Relaxed structures: SnSi5C6

In SnSi5C6, every Sn atom was replaced by Ge, Zr or Pb. Each began in the structure of SnSi5C6, and the atoms and the lattice relaxed within its symmetry.

SnSi5C6 (P31m), relaxed in WC (GPAW):
{"group": "P31m", "cell": {"a": 5.467, "c": 5.179}, "sites": [["C", "1a", 0, 0, 0.0832], ["C", "2b", "1/3", "2/3", 0.1318], ["C", "3c", 0, 0.3688, 0.6338], ["Si", "2b", "1/3", "2/3", 0.503], ["Si", "3c", 0, 0.342, 0.9987], ["Sn", "1a", 0, 0, 0.4997]]}

SnSi5C6 (P31m), relaxed in PBEsol (SIESTA):
{"group": "P31m", "cell": {"a": 5.482, "c": 5.195}, "sites": [["C", "1a", 0, 0, 0.0827], ["C", "2b", "1/3", "2/3", 0.1319], ["C", "3c", 0, 0.3694, 0.634], ["Si", "2b", "1/3", "2/3", 0.5027], ["Si", "3c", 0, 0.3422, 0.9988], ["Sn", "1a", 0, 0, 0.4996]]}

GeSi5C6 (P31m), relaxed in PBE (VASP):
{"group": "P31m", "cell": {"a": 5.398, "c": 5.12}, "sites": [["C", "1a", 0, 0, 0.1089], ["C", "2b", "1/3", "2/3", 0.1275], ["C", "3c", 0, 0.346, 0.6282], ["Ge", "1a", 0, 0, 0.499], ["Si", "2b", "1/3", "2/3", 0.5012], ["Si", "3c", 0, 0.3366, 0]]}

GeSi5C6 (P31m), relaxed in WC (GPAW):
{"group": "P31m", "cell": {"a": 5.379, "c": 5.103}, "sites": [["C", "1a", 0, 0, 0.1089], ["C", "2b", "1/3", "2/3", 0.1275], ["C", "3c", 0, 0.346, 0.6283], ["Ge", "1a", 0, 0, 0.499], ["Si", "2b", "1/3", "2/3", 0.501], ["Si", "3c", 0, 0.3366, 0]]}

GeSi5C6 (P31m), relaxed in PBEsol (SIESTA):
{"group": "P31m", "cell": {"a": 5.391, "c": 5.114}, "sites": [["C", "1a", 0, 0, 0.1094], ["C", "2b", "1/3", "2/3", 0.1275], ["C", "3c", 0, 0.3455, 0.6282], ["Ge", "1a", 0, 0, 0.499], ["Si", "2b", "1/3", "2/3", 0.5009], ["Si", "3c", 0, 0.3365, 0]]}

ZrSi5C6 (P31m), relaxed in WC (GPAW):
{"group": "P31m", "cell": {"a": 5.536, "c": 5.056}, "sites": [["C", "1a", 0, 0, 0.0769], ["C", "2b", "1/3", "2/3", 0.1267], ["C", "3c", 0, 0.3803, 0.6293], ["Si", "2b", "1/3", "2/3", 0.5016], ["Si", "3c", 0, 0.346, 0.999], ["Zr", "1a", 0, 0, 0.5316]]}

ZrSi5C6 (P31m), relaxed in PBEsol (SIESTA):
{"group": "P31m", "cell": {"a": 5.549, "c": 5.07}, "sites": [["C", "1a", 0, 0, 0.0791], ["C", "2b", "1/3", "2/3", 0.1267], ["C", "3c", 0, 0.3791, 0.6291], ["Si", "2b", "1/3", "2/3", 0.5014], ["Si", "3c", 0, 0.3461, 0.9992], ["Zr", "1a", 0, 0, 0.5298]]}

PbSi5C6 (P31m), relaxed in PBE (VASP):
{"group": "P31m", "cell": {"a": 5.53, "c": 5.245}, "sites": [["C", "1a", 0, 0, 0.0674], ["C", "2b", "1/3", "2/3", 0.1344], ["C", "3c", 0, 0.3827, 0.6377], ["Pb", "1a", 0, 0, 0.4984], ["Si", "2b", "1/3", "2/3", 0.504], ["Si", "3c", 0, 0.3446, 0.9982]]}

PbSi5C6 (P31m), relaxed in WC (GPAW):
{"group": "P31m", "cell": {"a": 5.501, "c": 5.222}, "sites": [["C", "1a", 0, 0, 0.0693], ["C", "2b", "1/3", "2/3", 0.1342], ["C", "3c", 0, 0.3806, 0.6374], ["Pb", "1a", 0, 0, 0.498], ["Si", "2b", "1/3", "2/3", 0.5035], ["Si", "3c", 0, 0.3443, 0.9984]]}

PbSi5C6 (P31m), relaxed in PBEsol (SIESTA):
{"group": "P31m", "cell": {"a": 5.517, "c": 5.239}, "sites": [["C", "1a", 0, 0, 0.0688], ["C", "2b", "1/3", "2/3", 0.1344], ["C", "3c", 0, 0.3814, 0.6376], ["Pb", "1a", 0, 0, 0.4978], ["Si", "2b", "1/3", "2/3", 0.5032], ["Si", "3c", 0, 0.3445, 0.9985]]}
